Na6AgAuO2 (P-6m2)

Na6AgAuO2 was derived from Cs3AuO (P63/mmc) by replacing 50% of the Au by Ag in an ordered pattern, then replacing Cs by Na.

We optimised the atoms and lattice with plane-wave HSE06 in our DFT code, keeping the symmetry. For comparison we relaxed it with r2SCAN (our DFT code) and the machine-learned potential SevenNet-0.

Computing times, on virtual CPUs of a shared AMD EPYC server
Method | k-points | One run
HSE06 (our DFT code) | 5×5×5 | 1.8 min on 4 CPUs
r2SCAN (our DFT code) | 5×5×5 | 50 s on 1 CPU
LAK (VASP) | 5×5×5 | not given
mTASK (VASP) | 5×5×5 | not given
r2SCAN50 (our DFT code) | 3×3×3 | 81 s on 2 CPUs
SevenNet-0 | n/a | under 1 s on 1 CPU
One run is the wall time to compute the 10-atom cell from scratch, at fixed geometry with those k-points, plus any analysis of its bands, orbitals and charges, which differs between methods. Semilocal runs correct the energies, forces and stresses of r2SCAN50 (our DFT code) for a coarse k-mesh, and a single run's time leaves them out.

A machine-learned potential finds that this structure, once disturbed, distorts and gains at least 14 meV per atom.

The crystal is hexagonal (P-6m2). Its primitive cell in JSON:
{"lattice_angstrom": [[6.7047, 0.0, 0.0], [-3.3524, 5.8065, 0.0], [0.0, 0.0, 6.1705]], "species": ["O", "O", "Na", "Na", "Na", "Na", "Na", "Na", "Ag", "Au"], "fractional": [[0.0, 0.0, 0.5008], [0.0, 0.0, 0.9992], [0.8611, 0.7222, 0.75], [0.1384, 0.2768, 0.25], [0.1384, 0.8616, 0.25], [0.8611, 0.1389, 0.75], [0.2778, 0.1389, 0.75], [0.7232, 0.8616, 0.25], [0.3333, 0.6667, 0.75], [0.6667, 0.3333, 0.25]]}

At 0 K, HSE06 finds it unstable, with imaginary vibration at the zone centre (down to 34i cm⁻¹).

Band gap (eV): HSE06 gives 1.42, r2SCAN gives 0.60
Formation energy (eV/atom): HSE06 gives −0.589, r2SCAN gives −0.678, SevenNet-0 gives −0.671
Volume per atom (Å³): HSE06 gives 24.02, r2SCAN gives 22.41, SevenNet-0 gives 24.40
Bulk modulus (GPa): SevenNet-0 gives 16

In HSE06 the gap is indirect. r2SCAN50 typically makes a semiconductor's gap 2.2 eV too wide. The hybrid r2SCAN50 in our DFT code disagrees on the band gap, giving 3.12 eV.